Crystal record: NdCo3In6 (Pmmn)

The starting structure is that of LaNi3In6 (Pmmn), with La replaced by Nd, and Ni replaced by Co.

VASP relaxed the atoms and the lattice in PBE, with PBE PAW potentials (Co, In_d, Nd_3), a 520 eV cutoff, Gaussian smearing of 0.1 eV and 6×4×2 k-points along the computed cell's own vectors. The spins are collinear and spin–orbit coupling is left out, so no moment has an orbital part. An atom's moment is the part within a sphere round it, so the atoms' moments needn't add up to the cell's. In a test, such moments on V to Ni lay typically 0.2 to 0.4 μB from measured ordered moments. In a test, a search of spin orders like the one below ended with antiparallel spins for three in four known antiferromagnets, and with parallel ones for seven in eight ferromagnets.

Computing times, on virtual CPUs of a shared server
Method | k-points | Work | Runs | Total CPU time
PBE (VASP) | 6×4×2 | 1 cell of 20 atoms, relaxed | 4 | 8.8 h
A total includes any relaxation, mostly from another method's geometry, and further runs for band edges, spin states, other properties or references, whose cells and meshes can differ.

The 4f electrons of Nd are frozen in the core, as in Nd³⁺, so no computed moment includes theirs. By Hund's rules the free ion has 3.27 μB, from spin and orbit together, and a crystal's field can lower that. The PBE formation energy is against the pure elements, each relaxed by the same method, and has no fitted corrections. In a test on known compounds, such values lay typically 0.05 eV per atom from measured enthalpies, and over 0.18 in one case of ten. It doesn't show whether the crystal is stable against other compounds.

Net spin moment of the 20-atom cell, without the 4f electrons of Nd: PBE gives 3.53 μB
Formation energy: PBE gives −0.136 eV/atom
Volume: PBE gives 20.33 Å³ per atom

In PBE the state given has parallel spins, and no gap or one of under 0.1 eV. Its spins started with sizes of 2.5 μB on Co. The crystal was first relaxed from a start with parallel spins, and two other patterns of signs were then tried at that geometry. The first state is the one given. The nearest other had antiparallel spins that cancel, and lay 24 meV per atom of Co above it. An order that wasn't tried may lie lower. The relaxation kept the symmetry of the atoms and their starting spins. Any distortions of under 0.02 Å were then averaged out.

The crystal is orthorhombic (Pmmn). Its 20-atom cell in fractional coordinates:
a, b, c = 4.403, 7.536, 12.252 Å; α, β, γ = 90°, 90°, 90°
Co 0.5 0 0.5353
Co 0 0.5 0.4647
Co 0 0.3415 0.0628
Co 0 0.6585 0.0628
Co 0.5 0.1585 0.9372
Co 0.5 0.8415 0.9372
In 0 0.7131 0.8392
In 0 0.7986 0.5817
In 0 0.5 0.255
In 0.5 0.2131 0.1608
In 0 0 0.0222
In 0 0.2869 0.8392
In 0.5 0.5 0.9778
In 0.5 0.7869 0.1608
In 0.5 0.2986 0.4183
In 0 0.2014 0.5817
In 0.5 0.7014 0.4183
In 0.5 0 0.745
Nd 0.5 0.5 0.6757
Nd 0 0 0.3243

Spin moments in μB, without the 4f electrons of Nd, in the same order of atoms:
PBE: −0.08 −0.08 1.02 1.02 1.02 1.02 −0.02 0.00 −0.01 −0.02 −0.03 −0.02 −0.03 −0.02 0.00 0.00 0.00 −0.01 −0.01 −0.01